Relaxed structures: KTaO3

The amount of As in KTaO3 was varied, by putting it in place of one Ta atom in cells of 40 and 20 atoms. In each cell the atoms and the lattice relaxed.

As substituting for Ta in KTaO3 (Pm-3m), 12.5% As, relaxed in r2SCAN (VASP):
{"group": "Pm-3m", "cell": {"a": 7.931}, "sites": [["As", "1a", 0, 0, 0], ["K", "8g", 0.2473, 0.2473, 0.2473], ["O", "6e", 0, 0, 0.2405], ["O", "6f", 0.2496, 0.5, 0.5], ["O", "12h", 0, 0.2493, 0.5], ["Ta", "1b", 0.5, 0.5, 0.5], ["Ta", "3c", 0, 0.5, 0.5], ["Ta", "3d", 0, 0, 0.5]]}

As substituting for Ta in KTaO3 (Pm-3m), 12.5% As, relaxed in PBEsol (VASP):
{"group": "Pm-3m", "cell": {"a": 7.924}, "sites": [["As", "1a", 0, 0, 0], ["K", "8g", 0.2476, 0.2476, 0.2476], ["O", "6e", 0, 0, 0.2417], ["O", "6f", 0.2497, 0.5, 0.5], ["O", "12h", 0, 0.2494, 0.5], ["Ta", "1b", 0.5, 0.5, 0.5], ["Ta", "3c", 0, 0.5, 0.5], ["Ta", "3d", 0, 0, 0.5]]}

As substituting for Ta in KTaO3 (Pm-3m), 25% As, relaxed in r2SCAN (VASP):
{"group": "Im-3m", "cell": {"a": 7.861}, "sites": [["As", "2a", 0, 0, 0], ["K", "8c", 0.25, 0.25, 0.25], ["O", "12d", 0, 0.25, 0.5], ["O", "12e", 0, 0, 0.2407], ["Ta", "6b", 0, 0, 0.5]]}

As substituting for Ta in KTaO3 (Pm-3m), 25% As, relaxed in PBEsol (VASP):
{"group": "Im-3m", "cell": {"a": 7.859}, "sites": [["As", "2a", 0, 0, 0], ["K", "8c", 0.25, 0.25, 0.25], ["O", "12d", 0, 0.25, 0.5], ["O", "12e", 0, 0, 0.2418], ["Ta", "6b", 0, 0, 0.5]]}

As substituting for Ta in KTaO3 (Pm-3m), 25% As, relaxed in revTPSS (VASP):
{"group": "Im-3m", "cell": {"a": 7.9}, "sites": [["As", "2a", 0, 0, 0], ["K", "8c", 0.25, 0.25, 0.25], ["O", "12d", 0, 0.25, 0.5], ["O", "12e", 0, 0, 0.2415], ["Ta", "6b", 0, 0, 0.5]]}

As substituting for Ta in KTaO3 (Pm-3m), 25% As, relaxed in B3LYP (VASP):
{"group": "Im-3m", "cell": {"a": 7.917}, "sites": [["As", "2a", 0, 0, 0], ["K", "8c", 0.25, 0.25, 0.25], ["O", "12d", 0, 0.25, 0.5], ["O", "12e", 0, 0, 0.2412], ["Ta", "6b", 0, 0, 0.5]]}

As substituting for Ta in KTaO3 (Pm-3m), 25% As, relaxed in LDA (SIESTA):
{"group": "Im-3m", "cell": {"a": 7.795}, "sites": [["As", "2a", 0, 0, 0], ["K", "8c", 0.25, 0.25, 0.25], ["O", "12d", 0, 0.25, 0.5], ["O", "12e", 0, 0, 0.2437], ["Ta", "6b", 0, 0, 0.5]]}
